Relaxed structures: SnGe3

One point defect at a time was put into SnGe3: Sn-on-Ge antisite (site 2 of 6); Sn-on-Ge antisite (site 5 of 6). The perfect cell has 32 atoms. Its lattice was held, and the atoms relaxed.

SnGe3 (P3m1), relaxed in rev-vdW-DF2 (VASP):
{"group": "P3m1", "cell": {"a": 4.199, "c": 14.029}, "sites": [["Ge", "1a", 0, 0, 0.082], ["Ge", "1a", 0, 0, 0.611], ["Ge", "1a", 0, 0, 0.9041], ["Ge", "1b", "1/3", "2/3", 0.6671], ["Ge", "1b", "1/3", "2/3", 0.8478], ["Ge", "1c", "2/3", "1/3", 0.1375], ["Sn", "1a", 0, 0, 0.4215], ["Sn", "1c", "2/3", "1/3", 0.3289]]}

SnGe3 (P3m1), relaxed in LDA (CP2K):
{"group": "P3m1", "cell": {"a": 4.081, "c": 13.58}, "sites": [["Ge", "1a", 0, 0, 0.0962], ["Ge", "1a", 0, 0, 0.3888], ["Ge", "1a", 0, 0, 0.9178], ["Ge", "1b", "1/3", "2/3", 0.8623], ["Ge", "1c", "2/3", "1/3", 0.1523], ["Ge", "1c", "2/3", "1/3", 0.333], ["Sn", "1a", 0, 0, 0.5792], ["Sn", "1b", "1/3", "2/3", 0.6704]]}

A neutral Sn-on-Ge antisite (site 2 of 6) in SnGe3 (P3m1), 32-atom cell, relaxed in r2SCAN (VASP):
{"group": "P3m1", "cell": {"a": 8.298, "c": 13.838}, "sites": [["Ge", "1a", 0, 0, 0.0913], ["Ge", "1a", 0, 0, 0.6125], ["Ge", "1b", "1/3", "2/3", 0.667], ["Ge", "1b", "1/3", "2/3", 0.8473], ["Ge", "1c", "2/3", "1/3", 0.1368], ["Ge", "3d", 0.0002, 0.5001, 0.6109], ["Ge", "3d", 0.1678, 0.3355, 0.139], ["Ge", "3d", 0.336, 0.168, 0.6659], ["Ge", "3d", 0.3465, 0.1732, 0.8448], ["Ge", "3d", 0.5002, 0.0005, 0.0816], ["Ge", "3d", 0.5003, 0.0007, 0.9033], ["Sn", "1a", 0, 0, 0.4221], ["Sn", "1a", 0, 0, 0.9037], ["Sn", "1c", "2/3", "1/3", 0.328], ["Sn", "3d", 0.1673, 0.3346, 0.3297], ["Sn", "3d", 0.5004, 0.0008, 0.422]]}

A neutral Sn-on-Ge antisite (site 2 of 6) in SnGe3 (P3m1), 32-atom cell, relaxed in PBEsol (GPAW):
{"group": "P3m1", "cell": {"a": 8.279, "c": 13.831}, "sites": [["Ge", "1a", 0, 0, 0.0913], ["Ge", "1a", 0, 0, 0.6122], ["Ge", "1b", "1/3", "2/3", 0.6667], ["Ge", "1b", "1/3", "2/3", 0.8472], ["Ge", "1c", "2/3", "1/3", 0.137], ["Ge", "3d", 0.0003, 0.5001, 0.6106], ["Ge", "3d", 0.1678, 0.3356, 0.1393], ["Ge", "3d", 0.3358, 0.1679, 0.6655], ["Ge", "3d", 0.3462, 0.1731, 0.8448], ["Ge", "3d", 0.5001, 0.0003, 0.9035], ["Ge", "3d", 0.5002, 0.0003, 0.0819], ["Sn", "1a", 0, 0, 0.4222], ["Sn", "1a", 0, 0, 0.9037], ["Sn", "1c", "2/3", "1/3", 0.3279], ["Sn", "3d", 0.1673, 0.3346, 0.3296], ["Sn", "3d", 0.5004, 0.0009, 0.4221]]}

A neutral Sn-on-Ge antisite (site 2 of 6) in SnGe3 (P3m1), 32-atom cell, relaxed in LDA (CP2K):
{"group": "P3m1", "cell": {"a": 8.162, "c": 13.58}, "sites": [["Ge", "1a", 0, 0, 0.0913], ["Ge", "1a", 0, 0, 0.6119], ["Ge", "1b", "1/3", "2/3", 0.6664], ["Ge", "1b", "1/3", "2/3", 0.8472], ["Ge", "1c", "2/3", "1/3", 0.138], ["Ge", "3d", 0.0003, 0.5001, 0.61], ["Ge", "3d", 0.1677, 0.3354, 0.1397], ["Ge", "3d", 0.336, 0.168, 0.6651], ["Ge", "3d", 0.3462, 0.1731, 0.8447], ["Ge", "3d", 0.5002, 0.0005, 0.0823], ["Ge", "3d", 0.5003, 0.0006, 0.9036], ["Sn", "1a", 0, 0, 0.4211], ["Sn", "1a", 0, 0, 0.9035], ["Sn", "1c", "2/3", "1/3", 0.3297], ["Sn", "3d", 0.1671, 0.3341, 0.3308], ["Sn", "3d", 0.5001, 0.0001, 0.4207]]}

A neutral Sn-on-Ge antisite (site 5 of 6) in SnGe3 (P3m1), 32-atom cell, relaxed in r2SCAN (VASP):
{"group": "P3m1", "cell": {"a": 8.298, "c": 13.838}, "sites": [["Ge", "1a", 0, 0, 0.6583], ["Ge", "1b", "1/3", "2/3", 0.1402], ["Ge", "1c", "2/3", "1/3", 0.0812], ["Ge", "1c", "2/3", "1/3", 0.613], ["Ge", "1c", "2/3", "1/3", 0.9034], ["Ge", "3d", 0.001, 0.5005, 0.6676], ["Ge", "3d", 0.0015, 0.5008, 0.848], ["Ge", "3d", 0.1676, 0.3352, 0.6097], ["Ge", "3d", 0.1681, 0.3362, 0.0837], ["Ge", "3d", 0.1732, 0.3465, 0.9069], ["Ge", "3d", 0.3339, 0.167, 0.1367], ["Sn", "1a", 0, 0, 0.8479], ["Sn", "1b", "1/3", "2/3", 0.3291], ["Sn", "1c", "2/3", "1/3", 0.4231], ["Sn", "3d", 0.1667, 0.3335, 0.4205], ["Sn", "3d", 0.3347, 0.1674, 0.3281]]}

A neutral Sn-on-Ge antisite (site 5 of 6) in SnGe3 (P3m1), 32-atom cell, relaxed in PBEsol (GPAW):
{"group": "P3m1", "cell": {"a": 8.279, "c": 13.831}, "sites": [["Ge", "1a", 0, 0, 0.0816], ["Ge", "1a", 0, 0, 0.6128], ["Ge", "1a", 0, 0, 0.9035], ["Ge", "1b", "1/3", "2/3", 0.6582], ["Ge", "1c", "2/3", "1/3", 0.1405], ["Ge", "3d", 0.1664, 0.3329, 0.137], ["Ge", "3d", 0.3342, 0.1671, 0.6673], ["Ge", "3d", 0.3343, 0.1672, 0.8479], ["Ge", "3d", 0.501, 0.0019, 0.6095], ["Ge", "3d", 0.5013, 0.0026, 0.084], ["Ge", "3d", 0.5064, 0.0127, 0.9068], ["Sn", "1a", 0, 0, 0.4232], ["Sn", "1b", "1/3", "2/3", 0.8477], ["Sn", "1c", "2/3", "1/3", 0.3291], ["Sn", "3d", 0.166, 0.3319, 0.3281], ["Sn", "3d", 0.5001, 0.0001, 0.4207]]}

A neutral Sn-on-Ge antisite (site 5 of 6) in SnGe3 (P3m1), 32-atom cell, relaxed in rev-vdW-DF2 (VASP):
{"group": "P3m1", "cell": {"a": 8.398, "c": 14.029}, "sites": [["Ge", "1a", 0, 0, 0.6582], ["Ge", "1b", "1/3", "2/3", 0.1409], ["Ge", "1c", "2/3", "1/3", 0.0817], ["Ge", "1c", "2/3", "1/3", 0.6121], ["Ge", "1c", "2/3", "1/3", 0.9038], ["Ge", "3d", 0.0009, 0.5004, 0.6671], ["Ge", "3d", 0.0011, 0.5006, 0.848], ["Ge", "3d", 0.1676, 0.3352, 0.6088], ["Ge", "3d", 0.168, 0.3361, 0.084], ["Ge", "3d", 0.1729, 0.3458, 0.907], ["Ge", "3d", 0.3338, 0.1669, 0.1374], ["Sn", "1a", 0, 0, 0.8477], ["Sn", "1b", "1/3", "2/3", 0.3297], ["Sn", "1c", "2/3", "1/3", 0.4226], ["Sn", "3d", 0.1667, 0.3335, 0.4201], ["Sn", "3d", 0.3347, 0.1674, 0.3287]]}

A neutral Sn-on-Ge antisite (site 5 of 6) in SnGe3 (P3m1), 32-atom cell, relaxed in LDA (CP2K):
{"group": "P3m1", "cell": {"a": 8.162, "c": 13.58}, "sites": [["Ge", "1a", 0, 0, 0.6581], ["Ge", "1b", "1/3", "2/3", 0.141], ["Ge", "1c", "2/3", "1/3", 0.0819], ["Ge", "1c", "2/3", "1/3", 0.6123], ["Ge", "1c", "2/3", "1/3", 0.9036], ["Ge", "3d", 0.0009, 0.5005, 0.6669], ["Ge", "3d", 0.0013, 0.5006, 0.8478], ["Ge", "3d", 0.1675, 0.3351, 0.609], ["Ge", "3d", 0.1681, 0.3361, 0.0842], ["Ge", "3d", 0.173, 0.346, 0.9068], ["Ge", "3d", 0.3338, 0.1669, 0.1375], ["Sn", "1a", 0, 0, 0.8478], ["Sn", "1b", "1/3", "2/3", 0.3303], ["Sn", "1c", "2/3", "1/3", 0.4219], ["Sn", "3d", 0.1668, 0.3335, 0.4194], ["Sn", "3d", 0.3346, 0.1673, 0.3294]]}
